Relaxed structures: Zr6RuRh

Biaxial strain was applied to Zr6RuRh in the (001) plane. Positive strain is tensile. The atoms and the rest of the lattice relaxed, so that the only stress is the imposed one.

Zr6RuRh (I4/mmm), relaxed in PBEsol:
{"group": "I4/mmm", "cell": {"a": 4.616, "c": 14.603}, "sites": [["Rh", "2b", 0, 0, 0.5], ["Ru", "2a", 0, 0, 0], ["Zr", "4e", 0, 0, 0.2492], ["Zr", "8g", 0, 0.5, 0.1096]]}

Zr6RuRh (I4/mmm), relaxed in r2SCAN+rVV10:
{"group": "I4/mmm", "cell": {"a": 4.647, "c": 14.779}, "sites": [["Rh", "2b", 0, 0, 0.5], ["Ru", "2a", 0, 0, 0], ["Zr", "4e", 0, 0, 0.2488], ["Zr", "8g", 0, 0.5, 0.1089]]}

Zr6RuRh (I4/mmm), relaxed in HSE06:
{"group": "I4/mmm", "cell": {"a": 4.629, "c": 14.973}, "sites": [["Rh", "2b", 0, 0, 0.5], ["Ru", "2a", 0, 0, 0], ["Zr", "4e", 0, 0, 0.2491], ["Zr", "8g", 0, 0.5, 0.1081]]}

Zr6RuRh (I4/mmm), -1.2% biaxial strain in the (001) plane, relaxed in r2SCAN:
{"group": "I4/mmm", "cell": {"a": 4.604, "c": 15.06}, "sites": [["Rh", "2b", 0, 0, 0.5], ["Ru", "2a", 0, 0, 0], ["Zr", "4e", 0, 0, 0.2489], ["Zr", "8g", 0, 0.5, 0.1086]]}

Zr6RuRh (I4/mmm), -1.2% biaxial strain in the (001) plane, relaxed in PBEsol:
{"group": "I4/mmm", "cell": {"a": 4.561, "c": 14.814}, "sites": [["Rh", "2b", 0, 0, 0.5], ["Ru", "2a", 0, 0, 0], ["Zr", "4e", 0, 0, 0.2491], ["Zr", "8g", 0, 0.5, 0.1095]]}

Zr6RuRh (I4/mmm), -1.2% biaxial strain in the (001) plane, relaxed in r2SCAN+rVV10:
{"group": "I4/mmm", "cell": {"a": 4.591, "c": 14.985}, "sites": [["Rh", "2b", 0, 0, 0.5], ["Ru", "2a", 0, 0, 0], ["Zr", "4e", 0, 0, 0.2486], ["Zr", "8g", 0, 0.5, 0.1088]]}

Zr6RuRh (I4/mmm), -1.2% biaxial strain in the (001) plane, relaxed in HSE06:
{"group": "I4/mmm", "cell": {"a": 4.574, "c": 15.17}, "sites": [["Rh", "2b", 0, 0, 0.5], ["Ru", "2a", 0, 0, 0], ["Zr", "4e", 0, 0, 0.2487], ["Zr", "8g", 0, 0.5, 0.108]]}

Zr6RuRh (I4/mmm), -2.4% biaxial strain in the (001) plane, relaxed in r2SCAN:
{"group": "I4/mmm", "cell": {"a": 4.548, "c": 15.298}, "sites": [["Rh", "2b", 0, 0, 0.5], ["Ru", "2a", 0, 0, 0], ["Zr", "4e", 0, 0, 0.2485], ["Zr", "8g", 0, 0.5, 0.1084]]}

Zr6RuRh (I4/mmm), -2.4% biaxial strain in the (001) plane, relaxed in PBEsol:
{"group": "I4/mmm", "cell": {"a": 4.505, "c": 15.053}, "sites": [["Rh", "2b", 0, 0, 0.5], ["Ru", "2a", 0, 0, 0], ["Zr", "4e", 0, 0, 0.2489], ["Zr", "8g", 0, 0.5, 0.1094]]}

Zr6RuRh (I4/mmm), -2.4% biaxial strain in the (001) plane, relaxed in r2SCAN+rVV10:
{"group": "I4/mmm", "cell": {"a": 4.535, "c": 15.22}, "sites": [["Rh", "2b", 0, 0, 0.5], ["Ru", "2a", 0, 0, 0], ["Zr", "4e", 0, 0, 0.2483], ["Zr", "8g", 0, 0.5, 0.1087]]}

Zr6RuRh (I4/mmm), -2.4% biaxial strain in the (001) plane, relaxed in HSE06:
{"group": "I4/mmm", "cell": {"a": 4.518, "c": 15.384}, "sites": [["Rh", "2b", 0, 0, 0.5], ["Ru", "2a", 0, 0, 0], ["Zr", "4e", 0, 0, 0.2482], ["Zr", "8g", 0, 0.5, 0.1079]]}

Zr6RuRh (I4/mmm), -3.6% biaxial strain in the (001) plane, relaxed in r2SCAN:
{"group": "I4/mmm", "cell": {"a": 4.492, "c": 15.576}, "sites": [["Rh", "2b", 0, 0, 0.5], ["Ru", "2a", 0, 0, 0], ["Zr", "4e", 0, 0, 0.248], ["Zr", "8g", 0, 0.5, 0.1081]]}

Zr6RuRh (I4/mmm), -3.6% biaxial strain in the (001) plane, relaxed in PBEsol:
{"group": "I4/mmm", "cell": {"a": 4.45, "c": 15.322}, "sites": [["Rh", "2b", 0, 0, 0.5], ["Ru", "2a", 0, 0, 0], ["Zr", "4e", 0, 0, 0.2486], ["Zr", "8g", 0, 0.5, 0.1092]]}

Zr6RuRh (I4/mmm), -3.6% biaxial strain in the (001) plane, relaxed in r2SCAN+rVV10:
{"group": "I4/mmm", "cell": {"a": 4.48, "c": 15.486}, "sites": [["Rh", "2b", 0, 0, 0.5], ["Ru", "2a", 0, 0, 0], ["Zr", "4e", 0, 0, 0.2478], ["Zr", "8g", 0, 0.5, 0.1084]]}

Zr6RuRh (I4/mmm), -3.6% biaxial strain in the (001) plane, relaxed in HSE06:
{"group": "I4/mmm", "cell": {"a": 4.463, "c": 15.62}, "sites": [["Rh", "2b", 0, 0, 0.5], ["Ru", "2a", 0, 0, 0], ["Zr", "4e", 0, 0, 0.2476], ["Zr", "8g", 0, 0.5, 0.1077]]}

Zr6RuRh (I4/mmm), -3.6% biaxial strain in the (001) plane, other dimensions held, relaxed in r2SCAN:
{"group": "I4/mmm", "cell": {"a": 4.492, "c": 14.854}, "sites": [["Rh", "2b", 0, 0, 0.5], ["Ru", "2a", 0, 0, 0], ["Zr", "4e", 0, 0, 0.2488], ["Zr", "8g", 0, 0.5, 0.1102]]}

Zr6RuRh (I4/mmm), -3.6% biaxial strain in the (001) plane, other dimensions held, relaxed in PBEsol:
{"group": "I4/mmm", "cell": {"a": 4.45, "c": 14.603}, "sites": [["Rh", "2b", 0, 0, 0.5], ["Ru", "2a", 0, 0, 0], ["Zr", "4e", 0, 0, 0.249], ["Zr", "8g", 0, 0.5, 0.1111]]}

Zr6RuRh (I4/mmm), -3.6% biaxial strain in the (001) plane, other dimensions held, relaxed in r2SCAN+rVV10:
{"group": "I4/mmm", "cell": {"a": 4.48, "c": 14.779}, "sites": [["Rh", "2b", 0, 0, 0.5], ["Ru", "2a", 0, 0, 0], ["Zr", "4e", 0, 0, 0.2488], ["Zr", "8g", 0, 0.5, 0.1104]]}

Zr6RuRh (I4/mmm), -3.6% biaxial strain in the (001) plane, other dimensions held, relaxed in HSE06:
{"group": "I4/mmm", "cell": {"a": 4.463, "c": 14.974}, "sites": [["Rh", "2b", 0, 0, 0.5], ["Ru", "2a", 0, 0, 0], ["Zr", "4e", 0, 0, 0.2487], ["Zr", "8g", 0, 0.5, 0.1094]]}
